Relaxed structures: Sc2FeSi2

Films of Sc2FeSi2 with (010) faces were cut to different thicknesses. Each has the bulk's composition, and bare surfaces. The in-plane lattice was held at the bulk's, and all atoms relaxed.

Sc2FeSi2 (C2/m), relaxed in r2SCAN:
{"group": "C2/m", "cell": {"a": 9.84, "b": 3.973, "c": 9.389, "beta": 118.68}, "sites": [["Fe", "4i", 0.2298, 0.5, 0.3747], ["Sc", "4i", 0.0012, 0, 0.3294], ["Sc", "4i", 0.185, 0, 0.1075], ["Si", "4i", 0.006, 0.5, 0.8735], ["Si", "4i", 0.1478, 0.5, 0.5656]]}

Sc2FeSi2 (C2/m), relaxed in PBEsol:
{"group": "C2/m", "cell": {"a": 9.784, "b": 3.94, "c": 9.328, "beta": 118.65}, "sites": [["Fe", "4i", 0.229, 0.5, 0.3739], ["Sc", "4i", 0.0012, 0, 0.6721], ["Sc", "4i", 0.1853, 0, 0.1077], ["Si", "4i", 0.0065, 0.5, 0.8732], ["Si", "4i", 0.1471, 0.5, 0.5657]]}

The (010) surface of Sc2FeSi2 (C2/m), 3.9 Å film, relaxed in r2SCAN:
20
Lattice="9.8138 -0.0041 0 -4.4604 8.2618 0 0 0 14.9702" pbc="T T F"
Si 6.638 3.27 6.179
Si -1.285 4.988 6.179
Sc 4.344 1.414 6.528
Sc 1.01 6.843 6.528
Si -0.53 1.041 6.696
Sc 0.987 3.378 6.655
Sc 4.366 4.88 6.655
Si 5.883 7.217 6.696
Fe 6.985 1.108 6.893
Fe -1.632 7.149 6.893
Fe 5.505 3.016 8.077
Fe -0.152 5.241 8.077
Sc 1.69 0.751 8.315
Si 3.207 3.088 8.275
Si 2.147 5.17 8.275
Sc 3.664 7.507 8.315
Sc 8.147 2.711 8.443
Sc -2.793 5.547 8.443
Si 5.852 0.855 8.791
Si -0.499 7.403 8.791

The (010) surface of Sc2FeSi2 (C2/m), 3.9 Å film, relaxed in PBEsol:
20
Lattice="9.7581 -0.0001 0 -4.4317 8.2075 0 0 0 14.9702" pbc="T T F"
Si 6.618 3.258 6.162
Si -1.292 4.949 6.162
Si -0.529 1.049 6.629
Sc 4.278 1.397 6.558
Sc 1.049 6.81 6.558
Si 5.856 7.159 6.629
Sc 1.016 3.38 6.686
Sc 4.31 4.828 6.686
Fe 6.944 1.107 6.913
Fe -1.617 7.101 6.913
Fe 5.478 2.997 8.057
Fe -0.151 5.211 8.057
Sc 1.647 0.724 8.284
Si 3.192 3.055 8.341
Si 2.134 5.152 8.341
Sc 3.679 7.483 8.284
Sc 8.144 2.707 8.412
Sc -2.817 5.501 8.412
Si 5.803 0.845 8.808
Si -0.476 7.362 8.808

The (010) surface of Sc2FeSi2 (C2/m), 5.9 Å film, spin-polarized, relaxed in r2SCAN:
30
Lattice="9.8138 -0.0041 0 -4.4604 8.2618 0 0 0 16.9403" pbc="T T F"
Si 6.545 3.449 6.364
Si -1.192 4.808 6.364
Si -0.394 1.083 6.498
Fe 7.084 1.141 6.506
Sc 4.325 1.511 6.503
Sc 1.029 6.747 6.503
Fe -1.73 7.116 6.506
Si 5.748 7.175 6.498
Sc 1.142 3.43 6.636
Sc 4.212 4.828 6.636
Si 5.964 0.583 8.47
Sc 1.467 0.666 8.47
Sc -1.463 2.71 8.47
Si 3.175 2.989 8.47
Fe 5.545 2.97 8.47
Fe -0.192 5.288 8.47
Si 2.179 5.269 8.47
Sc -2.997 5.552 8.47
Sc 3.886 7.591 8.47
Si -0.611 7.674 8.47
Sc 1.142 3.43 10.304
Sc 4.212 4.828 10.304
Si -0.394 1.083 10.442
Fe 7.084 1.141 10.434
Sc 4.325 1.511 10.437
Sc 1.029 6.747 10.437
Fe -1.73 7.116 10.434
Si 5.748 7.175 10.442
Si 6.545 3.449 10.577
Si -1.192 4.808 10.577

The (010) surface of Sc2FeSi2 (C2/m), 5.9 Å film, spin-polarized, relaxed in PBEsol:
30
Lattice="9.7581 -0.0001 0 -4.4317 8.2075 0 0 0 16.9403" pbc="T T F"
Si 6.558 3.347 6.427
Si -1.231 4.86 6.427
Si -0.541 1.039 6.486
Sc 4.258 1.427 6.527
Sc 1.068 6.78 6.527
Si 5.867 7.169 6.486
Fe 6.921 1.133 6.568
Fe -1.594 7.074 6.568
Sc 1.046 3.43 6.756
Sc 4.28 4.778 6.756
Si 5.981 0.598 8.47
Sc 1.424 0.705 8.47
Sc 8.273 2.63 8.47
Fe 5.5 2.918 8.47
Si 3.154 2.968 8.47
Si 2.173 5.24 8.47
Fe -0.174 5.29 8.47
Sc -2.947 5.577 8.47
Sc 3.903 7.503 8.47
Si -0.655 7.609 8.47
Sc 1.046 3.43 10.184
Sc 4.28 4.778 10.184
Fe 6.921 1.133 10.373
Sc 4.258 1.427 10.413
Sc 1.068 6.78 10.413
Fe -1.594 7.074 10.373
Si -0.541 1.039 10.455
Si 6.558 3.347 10.514
Si -1.231 4.86 10.514
Si 5.867 7.169 10.455

The (010) surface of Sc2FeSi2 (C2/m), 7.9 Å film, spin-polarized, relaxed in r2SCAN:
40
Lattice="9.8138 -0.0041 0 -4.4604 8.2618 0 0 0 18.9105" pbc="T T F"
Si 6.53 3.44 6.356
Si -1.177 4.817 6.356
Si -0.398 1.084 6.535
Fe 7.073 1.13 6.452
Sc 4.323 1.479 6.479
Sc 1.031 6.779 6.479
Fe -1.72 7.127 6.452
Si 5.752 7.174 6.535
Sc 1.149 3.425 6.582
Sc 4.204 4.833 6.582
Si 3.171 3.013 8.411
Fe 5.523 2.982 8.419
Si 2.182 5.245 8.411
Fe -0.17 5.276 8.419
Si 5.986 0.644 8.454
Sc 1.469 0.661 8.496
Sc 8.312 2.677 8.459
Sc -2.959 5.581 8.459
Si -0.633 7.614 8.454
Sc 3.885 7.597 8.496
Sc 1.208 3.468 10.414
Sc 4.145 4.789 10.414
Si -0.494 1.116 10.499
Fe 6.967 1.143 10.491
Sc 4.179 1.448 10.451
Si 6.504 3.481 10.457
Si -1.151 4.777 10.457
Sc 1.175 6.81 10.451
Fe -1.614 7.115 10.491
Si 5.848 7.142 10.499
Sc 1.528 0.704 12.328
Sc 3.826 7.554 12.328
Sc 8.168 2.646 12.431
Si 3.075 3.045 12.376
Si 2.278 5.213 12.376
Sc -2.814 5.612 12.431
Fe 5.417 2.994 12.459
Fe -0.064 5.263 12.459
Si 5.96 0.685 12.554
Si -0.607 7.573 12.554

The (010) surface of Sc2FeSi2 (C2/m), 7.9 Å film, spin-polarized, relaxed in PBEsol:
40
Lattice="9.7581 -0.0001 0 -4.4317 8.2075 0 0 0 18.9105" pbc="T T F"
Si 6.559 3.34 6.364
Si -1.232 4.868 6.364
Si -0.544 1.035 6.524
Sc 4.242 1.406 6.54
Sc 1.084 6.801 6.54
Si 5.87 7.172 6.524
Fe 6.917 1.121 6.62
Fe -1.591 7.086 6.62
Sc 1.065 3.441 6.69
Sc 4.261 4.767 6.69
Fe 5.514 2.91 8.367
Si 3.17 2.99 8.436
Si 2.157 5.218 8.436
Fe -0.187 5.298 8.367
Sc 1.446 0.686 8.497
Sc 8.287 2.664 8.465
Sc -2.961 5.543 8.465
Sc 3.88 7.522 8.497
Si 5.977 0.639 8.556
Si -0.651 7.568 8.556
Sc 4.134 1.439 10.446
Sc 1.217 3.418 10.414
Si 6.444 3.464 10.354
Si -1.118 4.743 10.354
Sc 4.109 4.789 10.414
Sc 1.192 6.768 10.446
Si -0.507 1.114 10.475
Fe 6.908 1.194 10.543
Fe -1.581 7.014 10.543
Si 5.833 7.093 10.475
Sc 1.598 0.663 12.22
Sc 3.728 7.544 12.22
Fe 5.504 2.983 12.291
Fe -0.177 5.225 12.291
Sc 8.179 2.698 12.371
Si 3.207 3.069 12.386
Si 2.119 5.139 12.386
Sc -2.853 5.51 12.371
Si 5.863 0.764 12.547
Si -0.536 7.443 12.547
